Relaxed structures: Sb2Se3

In Sb2Se3, a fraction x of the Sb atoms was replaced by Bi. Every composition used one cell of 20 atoms with 8 of these sites, and the atoms and the lattice relaxed.

Sb2Se3 (Pnma), relaxed in BEEF-vdW (VASP):
{"group": "Pnma", "cell": {"a": 12.764, "b": 4.056, "c": 11.801}, "sites": [["Sb", "4c", 0.0376, 0.25, 0.1691], ["Sb", "4c", 0.1369, 0.75, 0.4614], ["Se", "4c", 0.0502, 0.25, 0.6304], ["Se", "4c", 0.1284, 0.75, 0.0512], ["Se", "4c", 0.2051, 0.25, 0.3088]]}

Sb2Se3 (Pnma), relaxed in optB88-vdW (VASP):
{"group": "Pnma", "cell": {"a": 12.078, "b": 4.048, "c": 11.547}, "sites": [["Sb", "4c", 0.0248, 0.25, 0.1695], ["Sb", "4c", 0.1466, 0.75, 0.4594], ["Se", "4c", 0.0543, 0.25, 0.633], ["Se", "4c", 0.1284, 0.75, 0.0521], ["Se", "4c", 0.2131, 0.25, 0.3033]]}

Sb2Se3 (Pnma), relaxed in HSE06+D3(BJ) (our DFT code):
{"group": "Pnma", "cell": {"a": 11.479, "b": 3.935, "c": 11.359}, "sites": [["Sb", "4c", 0.0235, 0.25, 0.1723], ["Sb", "4c", 0.1515, 0.75, 0.4611], ["Se", "4c", 0.0552, 0.25, 0.6297], ["Se", "4c", 0.1282, 0.75, 0.0552], ["Se", "4c", 0.2157, 0.25, 0.3034]]}

Sb2Se3 (Pnma), relaxed in LDA (SIESTA):
{"group": "Pnma", "cell": {"a": 11.574, "b": 4.015, "c": 11.225}, "sites": [["Sb", "4c", 0.0117, 0.25, 0.17], ["Sb", "4c", 0.1549, 0.75, 0.4601], ["Se", "4c", 0.0574, 0.25, 0.6337], ["Se", "4c", 0.1285, 0.75, 0.0544], ["Se", "4c", 0.2174, 0.25, 0.2993]]}

BiSb3Se6 (Pmn21), relaxed in r2SCAN+D3(BJ) (our DFT code):
{"group": "Pmn2_1", "cell": {"a": 4.026, "b": 11.982, "c": 11.541}, "sites": [["Bi", "2a", 0, 0.7339, 0.1696], ["Sb", "2a", 0, 0.2259, 0.3326], ["Sb", "2a", 0, 0.3975, 0.9588], ["Sb", "2a", 0, 0.8945, 0.5438], ["Se", "2a", 0, 0.0399, 0.1955], ["Se", "2a", 0, 0.1969, 0.8721], ["Se", "2a", 0, 0.3739, 0.5492], ["Se", "2a", 0, 0.5403, 0.3056], ["Se", "2a", 0, 0.6958, 0.6311], ["Se", "2a", 0, 0.8802, 0.9416]]}

BiSb3Se6 (Pmn21), relaxed in rVV10 (our DFT code):
{"group": "Pmn2_1", "cell": {"a": 4.119, "b": 12.045, "c": 11.679}, "sites": [["Bi", "2a", 0, 0.7383, 0.1692], ["Sb", "2a", 0, 0.2313, 0.3343], ["Sb", "2a", 0, 0.3995, 0.9561], ["Sb", "2a", 0, 0.8962, 0.5467], ["Se", "2a", 0, 0.0363, 0.1975], ["Se", "2a", 0, 0.1945, 0.8686], ["Se", "2a", 0, 0.3754, 0.5489], ["Se", "2a", 0, 0.5363, 0.303], ["Se", "2a", 0, 0.6928, 0.6339], ["Se", "2a", 0, 0.8808, 0.9418]]}

BiSb3Se6 (Pmn21), relaxed in HSE06+D3(BJ) (our DFT code):
{"group": "Pmn2_1", "cell": {"a": 3.97, "b": 11.448, "c": 11.359}, "sites": [["Bi", "2a", 0, 0.7401, 0.1718], ["Sb", "2a", 0, 0.2336, 0.3321], ["Sb", "2a", 0, 0.4049, 0.9593], ["Sb", "2a", 0, 0.901, 0.5435], ["Se", "2a", 0, 0.0357, 0.1976], ["Se", "2a", 0, 0.1949, 0.8723], ["Se", "2a", 0, 0.3757, 0.5509], ["Se", "2a", 0, 0.5344, 0.3029], ["Se", "2a", 0, 0.693, 0.6303], ["Se", "2a", 0, 0.881, 0.9394]]}

BiSbSe3 (Pmn21), relaxed in BEEF-vdW (VASP):
{"group": "Pmn2_1", "cell": {"a": 4.124, "b": 12.852, "c": 11.721}, "sites": [["Bi", "2a", 0, 0.726, 0.161], ["Bi", "2a", 0, 0.8965, 0.5395], ["Sb", "2a", 0, 0.2118, 0.3259], ["Sb", "2a", 0, 0.3844, 0.9602], ["Se", "2a", 0, 0.0354, 0.1989], ["Se", "2a", 0, 0.1968, 0.8693], ["Se", "2a", 0, 0.3747, 0.5445], ["Se", "2a", 0, 0.5508, 0.3132], ["Se", "2a", 0, 0.7045, 0.6397], ["Se", "2a", 0, 0.88, 0.948]]}

BiSbSe3 (Pmn21), relaxed in optB88-vdW (VASP):
{"group": "Pmn2_1", "cell": {"a": 4.105, "b": 12.089, "c": 11.564}, "sites": [["Bi", "2a", 0, 0.7361, 0.1659], ["Bi", "2a", 0, 0.9031, 0.5396], ["Sb", "2a", 0, 0.227, 0.3262], ["Sb", "2a", 0, 0.3991, 0.9594], ["Se", "2a", 0, 0.0312, 0.2019], ["Se", "2a", 0, 0.1967, 0.8688], ["Se", "2a", 0, 0.3761, 0.5483], ["Se", "2a", 0, 0.5383, 0.3066], ["Se", "2a", 0, 0.695, 0.6385], ["Se", "2a", 0, 0.8795, 0.9447]]}

BiSbSe3 (Pmn21), relaxed in r2SCAN+rVV10 (our DFT code):
{"group": "Pmn2_1", "cell": {"a": 4.054, "b": 12.059, "c": 11.529}, "sites": [["Bi", "2a", 0, 0.7319, 0.1655], ["Bi", "2a", 0, 0.902, 0.5381], ["Sb", "2a", 0, 0.2216, 0.3243], ["Sb", "2a", 0, 0.3963, 0.9606], ["Se", "2a", 0, 0.0326, 0.2004], ["Se", "2a", 0, 0.1975, 0.8711], ["Se", "2a", 0, 0.376, 0.5498], ["Se", "2a", 0, 0.5417, 0.3094], ["Se", "2a", 0, 0.6981, 0.6366], ["Se", "2a", 0, 0.8783, 0.9441]]}

BiSbSe3 (Pmn21), relaxed in HSE06+D3(BJ) (our DFT code):
{"group": "Pmn2_1", "cell": {"a": 3.997, "b": 11.521, "c": 11.346}, "sites": [["Bi", "2a", 0, 0.7367, 0.1683], ["Bi", "2a", 0, 0.9069, 0.5378], ["Sb", "2a", 0, 0.23, 0.3235], ["Sb", "2a", 0, 0.4054, 0.9609], ["Se", "2a", 0, 0.0298, 0.2027], ["Se", "2a", 0, 0.1976, 0.8712], ["Se", "2a", 0, 0.3775, 0.5515], ["Se", "2a", 0, 0.5345, 0.3066], ["Se", "2a", 0, 0.6935, 0.6354], ["Se", "2a", 0, 0.8777, 0.942]]}

BiSbSe3 (Pmn21), relaxed in LDA (SIESTA):
{"group": "Pmn2_1", "cell": {"a": 4.071, "b": 11.591, "c": 11.277}, "sites": [["Bi", "2a", 0, 0.7472, 0.1684], ["Bi", "2a", 0, 0.91, 0.5388], ["Sb", "2a", 0, 0.2433, 0.3272], ["Sb", "2a", 0, 0.4087, 0.9614], ["Se", "2a", 0, 0.0297, 0.2051], ["Se", "2a", 0, 0.1959, 0.8686], ["Se", "2a", 0, 0.377, 0.5515], ["Se", "2a", 0, 0.5325, 0.3023], ["Se", "2a", 0, 0.6899, 0.6364], ["Se", "2a", 0, 0.8781, 0.9403]]}

Bi7SbSe12 (Pm), relaxed in rVV10 (our DFT code) (doubtful: two programs disagree under rVV10):
{"group": "Pm", "cell": {"a": 11.714, "b": 4.192, "c": 12.007, "beta": 90.27}, "sites": [["Bi", "1a", 0.0397, 0, 0.3432], ["Bi", "1a", 0.6681, 0, 0.5104], ["Bi", "1a", 0.8256, 0, 0.0062], ["Bi", "1b", 0.1655, 0.5, 0.9956], ["Bi", "1b", 0.3316, 0.5, 0.4896], ["Bi", "1b", 0.5428, 0.5, 0.1554], ["Bi", "1b", 0.9613, 0.5, 0.6555], ["Sb", "1a", 0.4522, 0, 0.8485], ["Se", "1a", 0.0554, 0, 0.8742], ["Se", "1a", 0.1373, 0, 0.5561], ["Se", "1a", 0.3673, 0, 0.0545], ["Se", "1a", 0.447, 0, 0.3717], ["Se", "1a", 0.7014, 0, 0.2175], ["Se", "1a", 0.8032, 0, 0.7184], ["Se", "1b", 0.1991, 0.5, 0.2803], ["Se", "1b", 0.3035, 0.5, 0.7862], ["Se", "1b", 0.5547, 0.5, 0.6271], ["Se", "1b", 0.6331, 0.5, 0.9415], ["Se", "1b", 0.8669, 0.5, 0.4427], ["Se", "1b", 0.9443, 0.5, 0.1253]]}

Bi7SbSe12 (Pm), relaxed in HSE06+D3(BJ) (our DFT code):
{"group": "Pm", "cell": {"a": 11.352, "b": 4.048, "c": 11.481, "beta": 90.3}, "sites": [["Bi", "1a", 0.0365, 0, 0.3383], ["Bi", "1a", 0.6695, 0, 0.5086], ["Bi", "1a", 0.8236, 0, 0.0038], ["Bi", "1b", 0.1684, 0.5, 0.9972], ["Bi", "1b", 0.3294, 0.5, 0.4924], ["Bi", "1b", 0.5404, 0.5, 0.1605], ["Bi", "1b", 0.9639, 0.5, 0.6606], ["Sb", "1a", 0.4556, 0, 0.8432], ["Se", "1a", 0.0569, 0, 0.874], ["Se", "1a", 0.1349, 0, 0.5548], ["Se", "1a", 0.3697, 0, 0.0525], ["Se", "1a", 0.4451, 0, 0.3718], ["Se", "1a", 0.7025, 0, 0.2191], ["Se", "1a", 0.8021, 0, 0.72], ["Se", "1b", 0.2, 0.5, 0.2792], ["Se", "1b", 0.3034, 0.5, 0.7847], ["Se", "1b", 0.5563, 0.5, 0.6281], ["Se", "1b", 0.6296, 0.5, 0.9423], ["Se", "1b", 0.8688, 0.5, 0.4441], ["Se", "1b", 0.9432, 0.5, 0.1248]]}

Bi2Se3 (Pnma), relaxed in BEEF-vdW (VASP):
{"group": "Pnma", "cell": {"a": 12.668, "b": 4.195, "c": 11.763}, "sites": [["Bi", "4c", 0.0235, 0.25, 0.1684], ["Bi", "4c", 0.1461, 0.75, 0.4598], ["Se", "4c", 0.052, 0.25, 0.6354], ["Se", "4c", 0.1258, 0.75, 0.0489], ["Se", "4c", 0.211, 0.25, 0.3051]]}

Bi2Se3 (Pnma), relaxed in HSE06+D3(BJ) (our DFT code):
{"group": "Pnma", "cell": {"a": 11.499, "b": 4.063, "c": 11.341}, "sites": [["Bi", "4c", 0.0068, 0.25, 0.1724], ["Bi", "4c", 0.1618, 0.75, 0.4623], ["Se", "4c", 0.0549, 0.25, 0.6323], ["Se", "4c", 0.1259, 0.75, 0.0556], ["Se", "4c", 0.2201, 0.25, 0.3001]]}
